Relaxed structures: Pd6AgAl2

In Pd6AgAl2, every Pd atom was replaced by Co, Ni or Au. Each began in the structure of Pd6AgAl2, and the atoms and the lattice relaxed within its symmetry.

Pd6AgAl2 (Fmmm), relaxed in PBEsol:
{"group": "Fmmm", "cell": {"a": 4.125, "b": 10.271, "c": 12.329}, "sites": [["Ag", "4a", 0, 0, 0], ["Al", "8i", 0, 0, 0.3412], ["Pd", "8h", 0, 0.1647, 0.5], ["Pd", "16m", 0, 0.1534, 0.1735]]}

Co6AgAl2 (Fmmm), spin-polarized, relaxed in HSE06 (doubtful):
{"group": "Fmmm", "cell": {"a": 3.966, "b": 9.937, "c": 11.93}, "sites": [["Ag", "4a", 0, 0, 0], ["Al", "8i", 0, 0, 0.3364], ["Co", "8h", 0, 0.1827, 0.5], ["Co", "16m", 0, 0.1692, 0.1709]]}

Ni6AgAl2 (Fmmm), relaxed in HSE06 (doubtful: it relaxed to a cell whose proportions differ from the given one's by over 8%):
{"group": "Fmmm", "cell": {"a": 3.863, "b": 9.45, "c": 11.594}, "sites": [["Ag", "4a", 0, 0, 0], ["Al", "8i", 0, 0, 0.3384], ["Ni", "8h", 0, 0.1766, 0.5], ["Ni", "16m", 0, 0.1645, 0.1741]]}

Au6AgAl2 (Fmmm), relaxed in HSE06:
{"group": "Fmmm", "cell": {"a": 4.532, "b": 9.929, "c": 13.531}, "sites": [["Ag", "4a", 0, 0, 0], ["Al", "8i", 0, 0, 0.3482], ["Au", "8h", 0, 0.1685, 0.5], ["Au", "16m", 0, 0.1475, 0.1779]]}

Ni6AgAl2 (Fmmm), held on the lattice of Pd6AgAl2, relaxed in PBEsol:
{"group": "Fmmm", "cell": {"a": 4.125, "b": 10.271, "c": 12.329}, "sites": [["Ag", "4a", 0, 0, 0], ["Al", "8i", 0, 0, 0.3392], ["Ni", "8h", 0, 0.1816, 0.5], ["Ni", "16m", 0, 0.1686, 0.1755]]}

Ni6AgAl2 (Fmmm), held on the lattice of Pd6AgAl2, relaxed in HSE06:
{"group": "Fmmm", "cell": {"a": 4.228, "b": 10.043, "c": 12.605}, "sites": [["Ag", "4a", 0, 0, 0], ["Al", "8i", 0, 0, 0.3394], ["Ni", "8h", 0, 0.1749, 0.5], ["Ni", "16m", 0, 0.1585, 0.1801]]}
